Ti5Mg4 (I4/mmm)

This crystal was derived from Ti5In4 (I4/mmm) by replacing In by Mg.

VASP relaxed the cell in PBEsol, with PBE PAW potentials (Mg, Ti_sv), a 450 eV cutoff, Gaussian smearing of 0.1 eV. That geometry also served for r2SCAN (VASP). A copy was also relaxed with the machine-learned potential MACE-MPA-0.

Computing times, on virtual CPUs of a shared Intel Xeon server
Method | k-points | One run
PBEsol (VASP) | 10×10×10 | 3.5 min on 6 CPUs
r2SCAN (VASP) | 10×10×10 | 7.9 min on 8 CPUs
MACE-MPA-0 | n/a | under 1 s on 1 CPU
One run is the wall time to compute the 9-atom cell from scratch, at fixed geometry with those k-points, plus any analysis of its bands, orbitals and charges, which differs between methods.

A machine-learned potential finds that this structure, once disturbed, distorts and gains at least 30 meV per atom. The density of states is a broadened average over interpolated bands, and can be 20% or more from the value at the Fermi level itself. The spins were started parallel, and another order may lie lower.

data_Ti5Mg4
_symmetry_space_group_name_H-M 'I4/mmm'
_symmetry_Int_Tables_number 139
_cell_length_a 10.501
_cell_length_b 10.501
_cell_length_c 3.025
_cell_angle_alpha 90
_cell_angle_beta 90
_cell_angle_gamma 90
loop_
_atom_site_label
_atom_site_fract_x
_atom_site_fract_y
_atom_site_fract_z
Ti1 0 0 0
Ti2 0 0.3478 0
Mg1 0.3332 0.3332 0

Property | PBEsol | MACE-MPA-0 | r2SCAN
Formation energy (eV/atom) | 0.166 | 0.179 | n/a
Spin moment per atom (μB) | 0.07 | n/a | 0.14
Volume per atom (Å³) | 18.53 | 19.13 | n/a
Density of states at E_F (states/eV per atom) | 0.97 | n/a | 0.74

It has no band gap in PBEsol, and the states at the Fermi level are mainly Ti d.

At 0 K, MACE-MPA-0 finds it unstable, with imaginary vibration at the zone centre (down to 121i cm⁻¹). In PBEsol it is unstable against its elements.